Relaxed structures: AgCu7

One point defect at a time was put into AgCu7: Ag vacancy; C interstitial. The perfect cell has 32 atoms. Its lattice was held, and the atoms relaxed.

AgCu7 (Cmmm), relaxed in r2SCAN+D4:
{"group": "Cmmm", "cell": {"a": 5.186, "b": 10.306, "c": 3.602}, "sites": [["Ag", "2b", 0, 0.5, 0], ["Cu", "2a", 0, 0, 0], ["Cu", "4i", 0, 0.2457, 0], ["Cu", "8q", 0.2417, 0.1296, 0.5]]}

A neutral Ag vacancy in AgCu7 (Cmmm), 32-atom cell, relaxed in r2SCAN:
{"group": "Fmmm", "cell": {"a": 7.238, "b": 10.42, "c": 20.708}, "sites": [["Ag", "4b", 0, 0, 0.5], ["Ag", "8c", 0, 0.25, 0.25], ["Cu", "8h", 0, 0.2466, 0], ["Cu", "8i", 0, 0, 0.1234], ["Cu", "8i", 0, 0, 0.2504], ["Cu", "8i", 0, 0, 0.374], ["Cu", "16m", 0, 0.2483, 0.3784], ["Cu", "32p", 0.2417, 0.1265, 0.0622], ["Cu", "32p", 0.2487, 0.1206, 0.1839]]}

A neutral Ag vacancy in AgCu7 (Cmmm), 32-atom cell, relaxed in PBEsol:
{"group": "Fmmm", "cell": {"a": 7.199, "b": 10.37, "c": 20.617}, "sites": [["Ag", "4b", 0, 0, 0.5], ["Ag", "8c", 0, 0.25, 0.25], ["Cu", "8h", 0, 0.247, 0], ["Cu", "8i", 0, 0, 0.1235], ["Cu", "8i", 0, 0, 0.2504], ["Cu", "8i", 0, 0, 0.3742], ["Cu", "16m", 0, 0.2483, 0.3783], ["Cu", "32p", 0.2416, 0.1261, 0.0621], ["Cu", "32p", 0.2488, 0.1209, 0.1841]]}

A neutral C interstitial in AgCu7 (Cmmm), 32-atom cell, relaxed in r2SCAN:
{"group": "Fmmm", "cell": {"a": 7.238, "b": 10.42, "c": 20.708}, "sites": [["Ag", "8d", 0.25, 0, 0.25], ["Ag", "8e", 0.25, 0.25, 0], ["C", "4b", 0, 0, 0.5], ["Cu", "8f", 0.25, 0.25, 0.25], ["Cu", "8g", 0.2312, 0, 0], ["Cu", "16j", 0.25, 0.25, 0.1288], ["Cu", "16m", 0, 0.1223, 0.0672], ["Cu", "16m", 0, 0.1262, 0.4311], ["Cu", "16m", 0, 0.1289, 0.1858], ["Cu", "16m", 0, 0.1306, 0.3127], ["Cu", "16n", 0.2492, 0, 0.1248]]}

A neutral C interstitial in AgCu7 (Cmmm), 32-atom cell, relaxed in PBEsol:
{"group": "Fmmm", "cell": {"a": 7.199, "b": 10.37, "c": 20.617}, "sites": [["Ag", "8d", 0.25, 0, 0.25], ["Ag", "8e", 0.25, 0.25, 0], ["C", "4b", 0, 0, 0.5], ["Cu", "8f", 0.25, 0.25, 0.25], ["Cu", "8g", 0.2318, 0, 0], ["Cu", "16j", 0.25, 0.25, 0.1287], ["Cu", "16m", 0, 0.1225, 0.067], ["Cu", "16m", 0, 0.1264, 0.4314], ["Cu", "16m", 0, 0.1285, 0.1859], ["Cu", "16m", 0, 0.1302, 0.3126], ["Cu", "16n", 0.2494, 0, 0.1248]]}

A neutral C interstitial in AgCu7 (Cmmm), 32-atom cell, relaxed in r2SCAN+D4:
{"group": "Fmmm", "cell": {"a": 7.204, "b": 10.373, "c": 20.612}, "sites": [["Ag", "8d", 0.25, 0, 0.25], ["Ag", "8e", 0.25, 0.25, 0], ["C", "4b", 0, 0, 0.5], ["Cu", "8f", 0.25, 0.25, 0.25], ["Cu", "8g", 0.2307, 0, 0], ["Cu", "16j", 0.25, 0.25, 0.1289], ["Cu", "16m", 0, 0.1224, 0.0672], ["Cu", "16m", 0, 0.1264, 0.431], ["Cu", "16m", 0, 0.1288, 0.1858], ["Cu", "16m", 0, 0.1305, 0.3126], ["Cu", "16n", 0.2493, 0, 0.1248]]}
